Relaxed structures: Mg2Cd3S2Se3

In Mg2Cd3S2Se3, one Mg atom in 6 (next to 1 S and 3 Se) was replaced by Be, Cu or Ag. All runs used one cell of 30 atoms, in which the atoms and the lattice relaxed.

Mg2Cd3S2Se3 (Cm), relaxed in r2SCAN (our DFT code):
{"group": "Cm", "cell": {"a": 21.877, "b": 4.205, "c": 5.93, "beta": 105.54}, "sites": [["Cd", "2a", 0.197, 0, 0.2096], ["Cd", "2a", 0.3039, 0.5, 0.8155], ["Cd", "2a", 0.4072, 0, 0.3934], ["Mg", "2a", 0.0942, 0.5, 0.6028], ["Mg", "2a", 0.4976, 0.5, 0.9819], ["S", "2a", 0.0012, 0.5, 0.7618], ["S", "2a", 0.4059, 0.5, 0.1465], ["Se", "2a", 0.0923, 0, 0.3523], ["Se", "2a", 0.1966, 0.5, 0.9395], ["Se", "2a", 0.304, 0, 0.5466]]}

Mg2Cd3S2Se3 (started in Cm), relaxed in BEEF-vdW (VASP):
30
Lattice="-1.6271 -4.264 5.7921 1.6261 -8.5276 -5.7921 9.4844 2.1326 5.8289" pbc="T T T"
Se 3.083 -8.524 -3.735
Mg 2.723 -6.391 -2.293
S 0.426 -10.66 -1.36
S 0.426 -6.396 -1.36
S 0.427 -2.132 -1.36
Cd 7.055 -6.395 -1.044
Se 4.455 -6.397 -0.353
S 8.806 -6.397 0.87
Cd 4.02 -8.529 1.226
Cd 4.02 -4.265 1.226
Se 1.456 -8.524 2.057
Se 1.456 -4.26 2.057
Cd 8.426 -8.53 2.314
Cd 8.426 -4.266 2.314
Se 5.871 -8.527 3.179
Se 5.871 -4.263 3.179
Se 5.872 0.001 3.179
Mg 1.096 -6.391 3.499
Mg 1.096 -2.127 3.499
Cd 5.428 -6.395 4.748
Cd 5.428 -2.131 4.748
Se 2.828 -6.397 5.439
Se 2.828 -2.133 5.439
Mg 9.466 -6.396 5.724
Mg 9.467 -2.132 5.724
S 7.179 -6.397 6.662
S 7.179 -2.134 6.662
Cd 2.394 -4.266 7.018
Cd 6.799 -4.266 8.107
Mg 7.84 -2.132 11.516

Mg2Cd3S2Se3 (Cm), relaxed in r2SCAN+D3(BJ) (our DFT code):
{"group": "Cm", "cell": {"a": 21.765, "b": 4.183, "c": 5.896, "beta": 105.52}, "sites": [["Cd", "2a", 0.1969, 0, 0.2101], ["Cd", "2a", 0.3039, 0.5, 0.8159], ["Cd", "2a", 0.4074, 0, 0.3934], ["Mg", "2a", 0.0942, 0.5, 0.6028], ["Mg", "2a", 0.4977, 0.5, 0.9815], ["S", "2a", 0.0013, 0.5, 0.7623], ["S", "2a", 0.406, 0.5, 0.1464], ["Se", "2a", 0.0921, 0, 0.3523], ["Se", "2a", 0.1965, 0.5, 0.939], ["Se", "2a", 0.3041, 0, 0.5463]]}

Mg2Cd3S2Se3 (started in Cm), relaxed in PBEsol+D3(BJ) (SIESTA):
30
Lattice="-1.5883 -4.1514 5.6202 1.5865 -8.3032 -5.6209 9.1692 2.0774 5.6317" pbc="T T T"
Se 3.021 -8.304 -3.656
Mg 2.675 -6.228 -2.23
S 0.391 -10.379 -1.36
S 0.392 -6.228 -1.36
S 0.393 -2.076 -1.359
Cd 6.829 -6.226 -1.028
Se 4.341 -6.226 -0.31
S 8.474 -6.225 0.848
Cd 3.916 -8.302 1.196
Cd 3.917 -4.15 1.196
Se 1.434 -8.304 1.964
Se 1.434 -4.152 1.965
Cd 8.131 -8.301 2.205
Cd 8.131 -4.15 2.205
Se 5.68 -8.301 3.095
Se 5.681 -4.15 3.095
Se 5.681 0.002 3.096
Mg 1.087 -6.228 3.39
Mg 1.088 -2.077 3.39
Cd 5.241 -6.226 4.593
Cd 5.242 -2.074 4.593
Se 2.753 -6.226 5.311
Se 2.754 -2.074 5.311
Mg 9.122 -6.226 5.507
Mg 9.123 -2.075 5.507
S 6.886 -6.225 6.468
S 6.887 -2.074 6.469
Cd 2.329 -4.15 6.817
Cd 6.543 -4.15 7.825
Mg 7.535 -2.075 11.127

Be substituting for Mg (next to 1 S and 3 Se) in Mg2Cd3S2Se3 (Cm), 1 in 6, relaxed in r2SCAN (our DFT code):
30
Lattice="-1.5847 -4.1681 5.6491 1.5919 -8.3401 -5.65 9.2518 2.0798 5.6855" pbc="T T T"
Se 2.958 -8.132 -3.515
Be 2.634 -6.265 -2.213
S 0.4 -10.421 -1.369
S 0.658 -6.28 -1.397
S 0.428 -2.059 -1.294
Cd 6.747 -6.243 -1.055
Se 4.15 -6.294 -0.494
Mg 0.077 -8.35 -0.074
Mg 0.066 -4.2 -0.121
S 8.504 -6.256 0.806
Cd 3.959 -4.221 1.142
Cd 3.849 -8.347 1.174
Se 1.471 -4.187 2.025
Se 1.397 -8.544 2.163
Cd 8.184 -8.356 2.216
Cd 8.321 -4.173 2.259
Se 5.68 -8.32 3.072
Se 5.788 -4.193 3.054
Se 5.717 0.005 3.106
Mg 1.11 -6.309 3.438
Mg 1.086 -2.038 3.393
Cd 5.316 -6.236 4.647
Cd 5.309 -2.117 4.601
Se 2.777 -2.091 5.302
Se 2.781 -6.217 5.365
Mg 9.221 -10.387 5.628
S 7.047 -6.226 6.503
S 7.034 -2.11 6.467
Cd 2.268 -4.122 6.898
Cd 6.638 -4.151 7.933

Be substituting for Mg (next to 1 S and 3 Se) in Mg2Cd3S2Se3 (Cm), 1 in 6, relaxed in PBEsol (our DFT code) (doubtful: it relaxed to a cell whose proportions differ from the given one's by over 8%):
30
Lattice="-1.5774 -4.148 5.6181 1.5856 -8.3 -5.6187 9.1659 2.0689 5.6415" pbc="T T T"
Se 2.945 -8.08 -3.496
Be 2.627 -6.236 -2.205
S 0.66 -6.252 -1.407
S 0.416 -2.046 -1.296
Cd 6.69 -6.212 -1.062
Se 4.117 -6.267 -0.489
Mg 0.077 -8.306 -0.082
Mg 0.06 -4.185 -0.135
S 8.409 -6.225 0.802
Cd 3.933 -4.204 1.127
Cd 3.819 -8.307 1.161
Se 1.466 -4.17 2.005
Se 1.392 -8.517 2.152
Cd 8.104 -8.316 2.187
Cd 8.243 -4.154 2.233
Se 5.734 -4.174 3.038
Se 5.624 -8.278 3.056
Se 5.663 0.004 3.09
Mg 1.104 -6.284 3.416
Mg 1.078 -2.026 3.367
S 9.554 -8.302 4.266
Cd 5.274 -6.205 4.616
Cd 5.263 -2.108 4.566
Se 2.764 -6.186 5.348
Se 2.757 -2.082 5.283
Mg 9.126 -10.335 5.582
S 6.953 -2.099 6.432
S 6.97 -6.197 6.471
Cd 2.245 -4.102 6.856
Cd 6.567 -4.131 7.874

Be substituting for Mg (next to 1 S and 3 Se) in Mg2Cd3S2Se3 (Cm), 1 in 6, relaxed in BEEF-vdW (VASP):
30
Lattice="-1.6057 -4.224 5.7276 1.6121 -8.4517 -5.7286 9.4032 2.1083 5.7731" pbc="T T T"
Se 2.979 -8.238 -3.551
Be 2.651 -6.349 -2.237
S 0.421 -10.56 -1.367
S 0.677 -6.361 -1.399
S 0.444 -2.084 -1.293
Cd 6.854 -6.33 -1.065
Se 4.199 -6.379 -0.516
Mg 0.085 -8.462 -0.074
Mg 0.074 -4.25 -0.12
S 8.665 -6.34 0.816
Cd 3.896 -8.461 1.194
Cd 4.001 -4.275 1.155
Se 1.472 -4.242 2.063
Se 1.398 -8.661 2.204
Cd 8.337 -8.467 2.261
Cd 8.465 -4.23 2.298
Se 5.78 -8.434 3.111
Se 5.883 -4.25 3.09
Se 5.814 0.003 3.141
Mg 1.095 -2.064 3.446
Mg 1.112 -6.394 3.489
Cd 5.408 -6.321 4.719
Cd 5.405 -2.147 4.673
Se 2.817 -6.3 5.423
Se 2.817 -2.118 5.363
Mg 9.376 -10.521 5.719
S 7.188 -6.309 6.59
S 7.175 -2.139 6.557
Cd 2.292 -4.175 6.993
Cd 6.766 -4.208 8.055

Be substituting for Mg (next to 1 S and 3 Se) in Mg2Cd3S2Se3 (Cm), 1 in 6, relaxed in r2SCAN+D3(BJ) (our DFT code):
30
Lattice="-1.5753 -4.1453 5.6145 1.5832 -8.295 -5.6155 9.2067 2.068 5.6531" pbc="T T T"
Se 2.936 -8.086 -3.493
Be 2.622 -6.232 -2.2
S 0.399 -10.364 -1.36
S 0.656 -6.247 -1.384
S 0.428 -2.047 -1.281
Cd 6.709 -6.208 -1.044
Se 4.126 -6.262 -0.493
Mg 0.08 -8.303 -0.075
Mg 0.068 -4.18 -0.123
S 8.462 -6.221 0.8
Cd 3.94 -4.201 1.139
Cd 3.827 -8.301 1.17
Se 1.462 -4.166 2.013
Se 1.387 -8.5 2.152
Cd 8.147 -8.312 2.202
Cd 8.287 -4.151 2.249
Se 5.765 -4.172 3.034
Se 5.654 -8.274 3.052
Se 5.69 0.006 3.086
Mg 1.106 -6.276 3.416
Mg 1.08 -2.027 3.368
Cd 5.292 -6.202 4.625
Cd 5.283 -2.107 4.575
Se 2.768 -6.183 5.332
Se 2.762 -2.08 5.267
Mg 9.177 -10.33 5.594
S 7.003 -2.1 6.428
S 7.018 -6.192 6.467
Cd 2.252 -4.099 6.859
Cd 6.61 -4.128 7.89

Be substituting for Mg (next to 1 S and 3 Se) in Mg2Cd3S2Se3 (Cm), 1 in 6, relaxed in HSE06 (our DFT code):
30
Lattice="-1.5863 -4.1744 5.6576 1.5937 -8.3527 -5.6584 9.2499 2.0827 5.6907" pbc="T T T"
Se 2.963 -8.138 -3.515
Be 2.636 -6.275 -2.212
S 0.399 -10.437 -1.369
S 0.662 -6.289 -1.402
S 0.424 -2.062 -1.297
Cd 6.752 -6.254 -1.065
Se 4.15 -6.302 -0.495
Mg 0.078 -8.363 -0.072
Mg 0.067 -4.207 -0.12
S 8.504 -6.266 0.808
Cd 3.954 -4.225 1.138
Cd 3.848 -8.36 1.17
Se 1.469 -4.193 2.031
Se 1.399 -8.562 2.171
Cd 8.185 -8.368 2.218
Cd 8.319 -4.18 2.258
Se 5.677 -8.334 3.075
Se 5.783 -4.198 3.057
Se 5.714 0.004 3.107
Mg 1.105 -6.321 3.446
Mg 1.083 -2.038 3.401
Cd 5.318 -6.246 4.645
Cd 5.312 -2.119 4.602
Se 2.777 -2.093 5.311
Se 2.78 -6.228 5.372
Mg 9.219 -10.402 5.638
S 7.044 -6.237 6.51
S 7.03 -2.112 6.476
Cd 2.267 -4.128 6.9
Cd 6.636 -4.159 7.938

Cu substituting for Mg (next to 1 S and 3 Se) in Mg2Cd3S2Se3 (Cm), 1 in 6, spin-polarized, relaxed in r2SCAN (our DFT code):
30
Lattice="-1.603 -4.1942 5.6661 1.6379 -8.3711 -5.6434 9.2992 2.0582 5.6606" pbc="T T T"
Se 3.087 -8.275 -3.546
Cu 2.648 -6.285 -2.207
S 0.445 -10.462 -1.329
S 0.508 -6.284 -1.337
S 0.439 -2.059 -1.308
Cd 6.896 -6.301 -1.05
Se 4.312 -6.338 -0.463
S 8.624 -6.305 0.826
Cd 3.961 -4.239 1.126
Cd 3.917 -8.396 1.188
Se 1.476 -4.192 2.003
Se 1.463 -8.472 2.105
Cd 8.271 -8.407 2.235
Cd 8.319 -4.213 2.255
Se 5.781 -4.239 3.046
Se 5.76 -8.393 3.082
Se 5.776 -0.031 3.094
Mg 1.105 -6.302 3.426
Mg 1.091 -2.078 3.421
Cd 5.354 -6.3 4.636
Cd 5.327 -2.148 4.595
Se 2.81 -6.288 5.339
Se 2.798 -2.128 5.324
Mg 9.312 -2.134 5.545
Mg 9.316 -10.467 5.627
Mg 9.343 -6.308 5.596
S 7.062 -6.305 6.511
S 7.038 -2.131 6.476
Cd 2.321 -4.2 6.889
Cd 6.679 -4.205 7.911

Cu substituting for Mg (next to 1 S and 3 Se) in Mg2Cd3S2Se3 (Cm), 1 in 6, spin-polarized, relaxed in PBEsol (our DFT code) (doubtful):
30
Lattice="-1.6001 -4.1431 5.6433 1.6075 -8.3037 -5.6542 9.217 2.074 5.6496" pbc="T T T"
Se 3.027 -8.164 -3.591
Cu 2.619 -6.218 -2.218
S 0.409 -10.37 -1.379
S 0.515 -6.237 -1.373
S 0.415 -2.059 -1.336
Cd 6.799 -6.229 -1.051
Se 4.248 -6.243 -0.468
S 8.509 -6.225 0.806
Cd 3.942 -4.194 1.14
Cd 3.879 -8.283 1.16
Se 1.47 -4.149 1.986
Se 1.447 -8.415 2.073
Cd 8.171 -8.308 2.2
Cd 8.242 -4.164 2.247
Se 5.683 -8.293 3.061
Se 5.731 -4.169 3.056
Se 5.702 0.007 3.081
Mg 1.09 -6.252 3.406
Mg 1.083 -2.028 3.387
Cd 5.298 -6.221 4.616
Cd 5.282 -2.09 4.582
Se 2.781 -6.206 5.332
Se 2.776 -2.067 5.31
Mg 9.225 -2.099 5.518
Mg 9.244 -6.225 5.555
S 6.972 -6.221 6.49
S 6.956 -2.08 6.463
Cd 2.269 -4.127 6.854
Cd 6.589 -4.141 7.874
Mg 7.59 -2.047 11.217

Cu substituting for Mg (next to 1 S and 3 Se) in Mg2Cd3S2Se3 (Cm), 1 in 6, spin-polarized, relaxed in BEEF-vdW (VASP):
30
Lattice="-1.627 -4.2315 5.7758 1.6541 -8.4673 -5.7713 9.4468 2.0945 5.7861" pbc="T T T"
Se 3.098 -8.374 -3.664
Cu 2.664 -6.349 -2.264
S 0.459 -10.575 -1.361
S 0.506 -6.349 -1.349
S 0.447 -2.097 -1.334
Cd 6.994 -6.372 -1.051
Se 4.365 -6.385 -0.467
S 8.785 -6.366 0.832
Cd 3.969 -8.476 1.214
Cd 4.01 -4.277 1.174
Se 1.46 -8.546 2.117
Se 1.474 -4.232 2.054
Cd 8.417 -8.488 2.282
Cd 8.471 -4.256 2.313
Se 5.854 -8.483 3.136
Se 5.881 -4.27 3.114
Se 5.858 -0.013 3.143
Mg 1.102 -6.37 3.493
Mg 1.097 -2.084 3.482
Cd 5.44 -6.364 4.732
Cd 5.422 -2.151 4.699
Se 2.839 -6.35 5.423
Se 2.833 -2.125 5.408
Mg 9.486 -6.367 5.701
Mg 9.466 -2.147 5.673
S 7.19 -6.364 6.629
S 7.171 -2.138 6.606
Cd 2.337 -4.228 7.01
Cd 6.791 -4.244 8.073
Mg 7.809 -2.109 11.486

Cu substituting for Mg (next to 1 S and 3 Se) in Mg2Cd3S2Se3 (Cm), 1 in 6, spin-polarized, relaxed in r2SCAN+D3(BJ) (our DFT code):
30
Lattice="-1.5928 -4.1684 5.6311 1.6242 -8.3209 -5.6105 9.262 2.0491 5.6345" pbc="T T T"
Se 3.059 -8.226 -3.525
Cu 2.63 -6.244 -2.193
S 0.44 -10.4 -1.32
S 0.502 -6.248 -1.329
S 0.437 -2.047 -1.298
Cd 6.863 -6.26 -1.033
Se 4.294 -6.297 -0.463
Mg 0.044 -8.316 -0.066
S 8.587 -6.265 0.826
Cd 3.942 -4.216 1.123
Cd 3.898 -8.338 1.184
Se 1.467 -4.168 1.989
Se 1.452 -8.421 2.091
Cd 8.238 -8.354 2.229
Cd 8.284 -4.185 2.25
Se 5.756 -4.21 3.029
Se 5.736 -8.34 3.064
Se 5.753 -0.027 3.076
Mg 1.101 -6.264 3.405
Mg 1.087 -2.066 3.4
Cd 5.331 -6.259 4.616
Cd 5.305 -2.132 4.575
Se 2.798 -6.246 5.307
Se 2.787 -2.112 5.292
Mg 9.275 -2.119 5.516
Mg 9.277 -10.403 5.6
S 7.013 -2.115 6.44
S 7.036 -6.264 6.475
Cd 2.306 -4.172 6.856
Cd 6.658 -4.177 7.87

Cu substituting for Mg (next to 1 S and 3 Se) in Mg2Cd3S2Se3 (Cm), 1 in 6, spin-polarized, relaxed in HSE06 (our DFT code):
30
Lattice="-1.6036 -4.2461 5.654 1.649 -8.4192 -5.5875 9.3276 2.047 5.6285" pbc="T T T"
Se 3.131 -8.364 -3.44
Cu 2.691 -6.342 -2.176
S 0.448 -10.541 -1.265
S 0.481 -6.328 -1.318
S 0.444 -2.053 -1.274
Cd 6.98 -6.343 -1.068
Se 4.372 -6.425 -0.454
S 8.658 -6.361 0.858
Cd 3.954 -4.277 1.093
Cd 3.925 -8.482 1.205
Se 1.477 -4.233 1.999
Se 1.469 -8.515 2.127
Cd 8.315 -4.241 2.247
Cd 8.31 -8.482 2.254
Se 5.772 -4.296 3.028
Se 5.791 -8.464 3.088
Se 5.813 -0.071 3.095
Mg 1.107 -6.344 3.423
Mg 1.089 -2.141 3.443
Cd 5.37 -6.361 4.624
Cd 5.338 -2.198 4.579
Se 2.821 -6.36 5.33
Se 2.809 -2.19 5.329
Mg 9.331 -2.169 5.516
Mg 9.368 -6.364 5.596
Mg 9.354 -10.562 5.668
S 7.08 -6.375 6.502
S 7.058 -2.177 6.458
Cd 2.362 -4.272 6.879
Cd 6.717 -4.261 7.892

Ag substituting for Mg (next to 1 S and 3 Se) in Mg2Cd3S2Se3 (Cm), 1 in 6, relaxed in r2SCAN (our DFT code):
30
Lattice="-1.6224 -4.1881 5.6995 1.618 -8.3923 -5.7127 9.3701 2.1059 5.7198" pbc="T T T"
Se 3.11 -8.413 -3.718
Ag 2.657 -6.258 -2.258
S 0.418 -10.489 -1.37
S 0.415 -2.101 -1.367
Cd 6.994 -6.294 -1.039
Se 4.46 -6.277 -0.367
S 8.703 -6.286 0.84
Cd 3.984 -8.374 1.178
Cd 3.962 -4.201 1.185
Se 1.497 -8.33 1.975
Se 1.458 -4.183 2.005
Cd 8.316 -8.38 2.254
Cd 8.304 -4.205 2.275
Se 5.798 -8.381 3.102
Se 5.774 -4.196 3.105
Se 5.814 0.006 3.119
Mg 1.084 -6.279 3.447
Mg 1.093 -2.079 3.447
S 9.685 -4.189 4.391
Cd 5.362 -6.288 4.658
Cd 5.361 -2.095 4.653
Se 2.813 -6.289 5.356
Se 2.817 -2.09 5.363
Mg 9.332 -6.292 5.614
Mg 9.329 -2.093 5.611
S 7.055 -6.304 6.552
S 7.053 -2.081 6.552
Cd 2.36 -4.189 6.915
Cd 6.702 -4.193 7.946
Mg 7.741 -2.087 11.324

Ag substituting for Mg (next to 1 S and 3 Se) in Mg2Cd3S2Se3 (Cm), 1 in 6, relaxed in PBEsol (our DFT code) (doubtful: it relaxed to a cell whose proportions differ from the given one's by over 8%):
30
Lattice="-1.6134 -4.1607 5.6707 1.6062 -8.3412 -5.6874 9.2806 2.0965 5.6834" pbc="T T T"
Se 3.084 -8.33 -3.702
Ag 2.624 -6.225 -2.244
S 0.405 -10.425 -1.383
S 0.403 -2.088 -1.373
Cd 6.916 -6.254 -1.04
Se 4.399 -6.237 -0.375
S 8.598 -6.245 0.834
Cd 3.952 -8.312 1.167
Cd 3.943 -4.179 1.173
Se 1.489 -8.308 1.971
Se 1.46 -4.156 1.985
Cd 8.229 -8.327 2.228
Cd 8.224 -4.177 2.25
Se 5.737 -8.328 3.089
Se 5.723 -4.167 3.095
Se 5.75 0.012 3.104
Mg 1.081 -6.248 3.422
Mg 1.091 -2.056 3.421
S 9.605 -4.163 4.34
Cd 5.318 -6.246 4.629
Cd 5.315 -2.077 4.623
Se 2.797 -6.245 5.34
Se 2.799 -2.07 5.347
Mg 9.244 -6.252 5.573
Mg 9.24 -2.079 5.564
S 6.975 -6.258 6.524
S 6.973 -2.068 6.521
Cd 2.333 -4.159 6.872
Cd 6.623 -4.162 7.898
Mg 7.651 -2.069 11.252

Ag substituting for Mg (next to 1 S and 3 Se) in Mg2Cd3S2Se3 (Cm), 1 in 6, relaxed in BEEF-vdW (VASP):
30
Lattice="-1.6471 -4.2521 5.7896 1.6419 -8.5165 -5.8001 9.5303 2.1367 5.8141" pbc="T T T"
Se 3.146 -8.562 -3.779
Ag 2.684 -6.359 -2.297
S 0.437 -10.644 -1.367
S 0.433 -2.136 -1.372
Cd 7.126 -6.385 -1.038
Se 4.54 -6.366 -0.374
S 8.884 -6.379 0.855
Cd 4.041 -8.498 1.201
Cd 4.008 -4.26 1.21
Se 1.505 -8.438 2.002
Se 1.455 -4.245 2.045
Cd 8.477 -8.503 2.302
Cd 8.457 -4.268 2.324
Se 5.908 -8.508 3.149
Se 5.872 -4.259 3.152
Se 5.918 0.007 3.164
Mg 1.087 -6.371 3.5
Mg 1.096 -2.114 3.505
S 9.837 -4.251 4.49
Cd 5.455 -6.383 4.738
Cd 5.454 -2.124 4.734
Se 2.848 -6.388 5.423
Se 2.853 -2.122 5.433
Mg 9.487 -6.383 5.706
Mg 9.485 -2.123 5.703
S 7.194 -6.402 6.653
S 7.195 -2.113 6.654
Cd 2.396 -4.255 7.023
Cd 6.833 -4.26 8.08
Mg 7.887 -2.123 11.499

Ag substituting for Mg (next to 1 S and 3 Se) in Mg2Cd3S2Se3 (Cm), 1 in 6, relaxed in r2SCAN+D3(BJ) (our DFT code):
30
Lattice="-1.6155 -4.1661 5.6716 1.6105 -8.3425 -5.6805 9.3174 2.0924 5.6864" pbc="T T T"
Se 3.091 -8.364 -3.696
Ag 2.63 -6.227 -2.245
S 0.418 -10.429 -1.356
S 0.416 -2.088 -1.356
Cd 6.954 -6.257 -1.034
Se 4.432 -6.242 -0.37
S 8.658 -6.25 0.833
Cd 3.958 -8.322 1.175
Cd 3.935 -4.178 1.177
Se 1.485 -8.287 1.969
Se 1.445 -4.158 1.997
Cd 8.274 -8.331 2.244
Cd 8.262 -4.183 2.262
Se 5.769 -8.335 3.085
Se 5.742 -4.175 3.084
Se 5.786 0.004 3.097
Mg 1.078 -6.245 3.428
Mg 1.087 -2.067 3.432
S 9.624 -4.168 4.376
Cd 5.331 -6.253 4.636
Cd 5.33 -2.085 4.627
Se 2.796 -6.254 5.326
Se 2.801 -2.079 5.333
Mg 9.281 -6.26 5.586
Mg 9.277 -2.079 5.579
S 7.017 -6.272 6.519
S 7.015 -2.07 6.516
Cd 2.344 -4.165 6.881
Cd 6.67 -4.171 7.903
Mg 7.697 -2.077 11.261

Ag substituting for Mg (next to 1 S and 3 Se) in Mg2Cd3S2Se3 (Cm), 1 in 6, relaxed in PBEsol+D3(BJ) (SIESTA):
30
Lattice="-1.6132 -4.1217 5.6144 1.6092 -8.248 -5.6189 9.1993 2.0666 5.5965" pbc="T T T"
Se 3.079 -8.218 -3.66
Ag 2.543 -6.146 -2.206
S 0.419 -10.314 -1.366
S 0.42 -2.061 -1.361
Cd 6.862 -6.19 -1.041
Se 4.368 -6.183 -0.399
S 8.531 -6.184 0.807
Cd 3.896 -4.153 1.144
Cd 3.937 -8.221 1.16
Se 1.493 -8.228 1.951
Se 1.44 -4.106 1.957
Cd 8.17 -8.239 2.186
Cd 8.145 -4.148 2.206
Se 5.668 -4.145 3.038
Se 5.709 -8.242 3.056
Se 5.731 0.004 3.056
Mg 1.089 -6.185 3.386
Mg 1.095 -2.021 3.386
S 9.484 -4.134 4.292
Cd 5.268 -2.07 4.549
Cd 5.266 -6.187 4.586
Se 2.774 -6.183 5.296
Se 2.788 -2.054 5.287
Mg 9.155 -6.207 5.507
Mg 9.142 -2.054 5.475
S 6.898 -2.049 6.432
S 6.906 -6.211 6.455
Cd 2.308 -4.111 6.811
Cd 6.578 -4.123 7.787
Mg 7.564 -2.056 11.103
